Relaxed structures: Ge4S2SeTe

In Ge4S2SeTe, one Te atom in 4 was replaced by I or Bi. All runs used one cell of 32 atoms, in which the atoms and the lattice relaxed.

Ge4S2SeTe (Pm), relaxed in r2SCAN+rVV10:
{"group": "Pm", "cell": {"a": 4.587, "b": 3.792, "c": 10.887, "beta": 90.01}, "sites": [["Ge", "1a", 0.1238, 0, 0.8755], ["Ge", "1a", 0.427, 0, 0.37], ["Ge", "1b", 0.6249, 0.5, 0.6347], ["Ge", "1b", 0.8771, 0.5, 0.1111], ["S", "1a", 0.9642, 0, 0.6643], ["S", "1b", 0.4631, 0.5, 0.8461], ["Se", "1a", 0.5088, 0, 0.1386], ["Te", "1b", 0.0111, 0.5, 0.3598]]}

I substituting for Te in Ge4S2SeTe (Pm), 1 in 4, relaxed in r2SCAN+rVV10:
32
Lattice="4.5982 7.5311 0.0178 4.5982 -7.5311 0.0178 4.5552 0 -10.8372" pbc="T T T"
Ge 10.128 1.883 -10.286
Ge 9.73 -1.882 -9.607
Ge 9.73 5.647 -9.607
Ge 9.701 -5.648 -9.544
Se 6.923 -3.704 -9.352
Se 11.521 -0.062 -9.334
Se 6.819 0.01 -9.308
Se 6.819 3.756 -9.308
Te 4.541 -1.901 -6.9
Te 9.14 -1.864 -6.882
Te 4.55 1.883 -6.858
I 9.071 1.883 -6.939
Ge 7.165 -3.762 -6.806
Ge 7.018 -0.088 -6.792
Ge 11.763 -0.003 -6.788
Ge 7.018 3.854 -6.792
Ge 6.305 -5.648 -3.926
Ge 6.302 -1.9 -3.941
Ge 6.271 1.883 -3.92
Ge 6.302 5.666 -3.941
S 4.729 -3.768 -3.589
S 4.731 0.006 -3.619
S 9.327 0.003 -3.571
S 4.731 3.759 -3.619
S 2.443 -1.865 -1.64
S 7.042 -1.901 -1.622
S 2.428 1.883 -1.634
S 7.062 1.883 -1.532
Ge 4.066 -3.682 -1.264
Ge 3.993 0.012 -1.328
Ge 3.993 3.754 -1.328
Ge 8.664 -0.083 -1.247

I substituting for Te in Ge4S2SeTe (Pm), 1 in 4, relaxed in rVV10:
32
Lattice="4.6358 7.7603 0.0031 4.6358 -7.7603 0.0031 4.6282 0 -11.1136" pbc="T T T"
Ge 10.266 1.94 -10.505
Ge 9.894 -1.936 -9.891
Ge 9.894 5.816 -9.891
Ge 9.874 -5.82 -9.832
Se 7.078 -3.834 -9.582
Se 6.986 0.003 -9.553
Se 11.714 -0.046 -9.579
Se 6.986 3.877 -9.553
Te 4.684 -1.959 -7.084
Te 9.32 -1.921 -7.081
I 9.272 1.94 -7.12
Ge 7.32 -3.879 -6.967
Ge 7.166 -0.088 -6.974
Ge 11.956 -0.002 -6.964
Te 4.698 1.94 -7.04
Ge 7.166 3.968 -6.974
Ge 6.309 -5.82 -4.023
Ge 6.308 -1.947 -4.038
Ge 6.255 1.94 -4.031
Ge 6.308 5.827 -4.038
S 4.691 -3.872 -3.737
S 4.68 0.01 -3.745
S 9.326 -0.008 -3.734
S 4.68 3.87 -3.745
S 7.023 -1.953 -1.652
S 2.387 -1.927 -1.655
S 2.354 1.94 -1.652
S 7.085 1.94 -1.585
Ge 4.072 -3.798 -1.361
Ge 8.708 -0.082 -1.358
Ge 3.968 0.009 -1.387
Ge 3.968 3.871 -1.387

Bi substituting for Te in Ge4S2SeTe (Pm), 1 in 4, relaxed in r2SCAN+rVV10:
32
Lattice="4.5041 7.5649 0.012 4.5041 -7.5649 0.012 4.4731 0 -11.1349" pbc="T T T"
Ge 9.516 -5.674 -9.875
Ge 9.454 -1.909 -9.822
Ge 9.454 5.691 -9.822
Se 6.631 -3.789 -9.676
Se 6.707 -0.013 -9.657
Se 11.135 0.007 -9.664
Ge 9.374 1.891 -9.651
Se 6.707 3.795 -9.657
Ge 6.981 -3.817 -7.199
Ge 7.036 -0.038 -7.16
Ge 11.485 0.035 -7.187
Te 4.408 1.891 -7.157
Ge 7.036 3.82 -7.16
Te 8.911 -1.938 -7.073
Te 4.407 -1.845 -7.085
Bi 8.96 1.891 -6.806
Ge 6.258 -5.674 -3.985
Ge 6.254 -1.883 -4.006
Ge 6.249 1.891 -4.016
Ge 6.254 5.665 -4.006
S 4.696 -3.774 -3.68
S 4.68 0.006 -3.712
S 9.2 -0.009 -3.668
S 4.68 3.777 -3.712
S 2.432 -1.895 -1.713
S 6.936 -1.887 -1.701
S 2.445 1.891 -1.68
S 6.932 1.891 -1.708
Ge 3.981 -3.784 -1.383
Ge 4.009 0.002 -1.392
Ge 8.485 0.002 -1.371
Ge 4.009 3.78 -1.392

Bi substituting for Te in Ge4S2SeTe (Pm), 1 in 4, relaxed in rVV10:
32
Lattice="4.5234 7.8227 0.03 4.5234 -7.8227 0.03 4.4482 0 -11.337" pbc="T T T"
Ge 9.57 -5.867 -10.059
Ge 9.49 -1.972 -9.975
Ge 9.49 5.884 -9.975
Se 6.669 -3.924 -9.847
Se 6.772 -0.017 -9.84
Se 11.192 0.013 -9.817
Ge 9.385 1.956 -9.763
Se 6.772 3.928 -9.84
Ge 6.992 -3.963 -7.304
Ge 7.052 -0.052 -7.274
Ge 11.516 0.052 -7.274
Te 4.448 1.956 -7.292
Ge 7.052 3.964 -7.274
Te 8.958 -2.013 -7.159
Te 4.435 -1.899 -7.189
Bi 8.977 1.956 -6.837
Ge 6.235 1.956 -4.067
Ge 6.282 -5.867 -4
Ge 6.257 -1.948 -4.043
Ge 6.257 5.86 -4.043
S 4.665 -3.904 -3.77
S 4.625 0.003 -3.817
S 4.625 3.908 -3.817
S 9.188 -0.008 -3.74
S 2.376 -1.967 -1.706
S 6.899 -1.944 -1.676
S 2.401 1.956 -1.657
S 6.883 1.956 -1.698
Ge 3.96 -3.919 -1.419
Ge 4.008 -0.002 -1.436
Ge 8.483 0.008 -1.389
Ge 4.008 3.914 -1.436
